Orthorhombic Fe14CoCd from first principles

Fe14CoCd was modelled from Fe14CoGa (Cmmm) by replacing Ga by Cd.

How was it computed?
Structure relaxed by PBEsol in the program VASP. Relaxed separately: the machine-learned potential PET-OMat-S.

Computing times, on virtual CPUs of a shared Intel Xeon server
Method | k-points | One run
PBEsol (VASP) | 7×7×4 | 3.5 min on 12 CPUs
PET-OMat-S | n/a | under 1 s on 1 CPU
One run is the wall time to compute the 16-atom cell from scratch, at fixed geometry with those k-points, plus any analysis of its bands, orbitals and charges, which differs between methods.

The density of states is a broadened average over interpolated bands, and can be 20% or more from the value at the Fermi level itself. The spins were started parallel, and another order may lie lower.

What does the calculation predict?
Property | PBEsol | PET-OMat-S
Formation energy (eV/atom) | 0.117 | 0.101
Spin moment per atom (μB) | 2.10 | n/a
Volume per atom (Å³) | 11.44 | 12.09
Bulk modulus (GPa) | n/a | 137
Density of states within 0.4 eV of E_F (states/eV per atom) | 0.93 | n/a

It has no band gap in PBEsol, and the states at the Fermi level are mainly Fe d.

What is known of its stability?
At 0 K, PET-OMat-S finds no imaginary vibration in a supercell of 64 atoms. In PBEsol it is unstable against its elements.

Where are the atoms?
The crystal is orthorhombic (Cmmm). Its primitive cell in extended XYZ format, in Å:
16
Lattice="2.8433 -4.0273 0 2.8433 4.0273 0 0 0 7.995" pbc="T T T"
Fe 0 0 0
Fe 2.843 0 0
Fe 1.422 2.014 0
Fe 1.422 -2.014 0
Fe 1.422 2.014 3.997
Fe 1.422 -2.014 3.997
Fe 2.843 -2.023 1.983
Fe 2.843 2.023 6.012
Fe 2.843 2.023 1.983
Fe 2.843 -2.023 6.012
Fe 1.475 0 1.922
Fe 4.212 0 6.073
Fe 4.212 0 1.922
Fe 1.475 0 6.073
Co 2.843 0 3.997
Cd 0 0 3.997